Relaxed structures: SrPdPb3

In SrPdPb3, a fraction x of the Sr atoms was replaced by Ba. Every composition used one cell of 10 atoms with 2 of these sites, and the atoms and the lattice relaxed.

SrPdPb3 (Fmm2), relaxed in r2SCAN (doubtful: the k-mesh, or the interpolation on it, may be too coarse):
{"group": "Fmm2", "cell": {"a": 7.099, "b": 7.133, "c": 11.559}, "sites": [["Pb", "4a", 0, 0, 0.4141], ["Pb", "8b", 0.25, 0.25, 0.2438], ["Pd", "4a", 0, 0, 0.6452], ["Sr", "4a", 0, 0, 0.9942]]}

SrPdPb3 (Fmm2), relaxed in PBEsol (doubtful: the k-mesh, or the interpolation on it, may be too coarse):
{"group": "Fmm2", "cell": {"a": 7.045, "b": 7.072, "c": 11.451}, "sites": [["Pb", "4a", 0, 0, 0.4139], ["Pb", "8b", 0.25, 0.25, 0.2437], ["Pd", "4a", 0, 0, 0.645], ["Sr", "4a", 0, 0, 0.9947]]}

SrPdPb3 (Fmm2), relaxed in HSE06 (doubtful: the k-mesh, or the interpolation on it, may be too coarse):
{"group": "Fmm2", "cell": {"a": 7.054, "b": 7.075, "c": 11.711}, "sites": [["Pb", "4a", 0, 0, 0.4135], ["Pb", "8b", 0.25, 0.25, 0.2443], ["Pd", "4a", 0, 0, 0.6421], ["Sr", "4a", 0, 0, 0.9968]]}

BaSrPd2Pb6 (Amm2), relaxed in PBEsol:
{"group": "Amm2", "cell": {"a": 7.106, "b": 7.118, "c": 11.398}, "sites": [["Ba", "2a", 0, 0, 0.0047], ["Pb", "2a", 0, 0, 0.588], ["Pb", "2b", 0.5, 0, 0.0859], ["Pb", "8f", 0.2512, 0.2485, 0.2566], ["Pd", "2a", 0, 0, 0.3543], ["Pd", "2b", 0.5, 0, 0.852], ["Sr", "2b", 0.5, 0, 0.5066]]}

BaSrPd2Pb6 (Amm2), relaxed in HSE06:
{"group": "Amm2", "cell": {"a": 7.152, "b": 7.156, "c": 11.566}, "sites": [["Ba", "2a", 0, 0, 0.0034], ["Pb", "2a", 0, 0, 0.5888], ["Pb", "2b", 0.5, 0, 0.0867], ["Pb", "8f", 0.2515, 0.2483, 0.2561], ["Pd", "2a", 0, 0, 0.3556], ["Pd", "2b", 0.5, 0, 0.8534], ["Sr", "2b", 0.5, 0, 0.5057]]}

BaPdPb3 (Fmm2), relaxed in r2SCAN:
{"group": "Fmm2", "cell": {"a": 7.219, "b": 7.226, "c": 11.527}, "sites": [["Ba", "4a", 0, 0, 0.9949], ["Pb", "4a", 0, 0, 0.4118], ["Pb", "8b", 0.25, 0.25, 0.2434], ["Pd", "4a", 0, 0, 0.6475]]}

BaPdPb3 (Fmm2), relaxed in PBEsol:
{"group": "Fmm2", "cell": {"a": 7.143, "b": 7.149, "c": 11.403}, "sites": [["Ba", "4a", 0, 0, 0.9946], ["Pb", "4a", 0, 0, 0.4123], ["Pb", "8b", 0.25, 0.25, 0.2433], ["Pd", "4a", 0, 0, 0.6475]]}

BaPdPb3 (Fmm2), relaxed in HSE06:
{"group": "Fmm2", "cell": {"a": 7.196, "b": 7.197, "c": 11.567}, "sites": [["Ba", "4a", 0, 0, 0.9957], ["Pb", "4a", 0, 0, 0.4113], ["Pb", "8b", 0.25, 0.25, 0.2437], ["Pd", "4a", 0, 0, 0.6465]]}
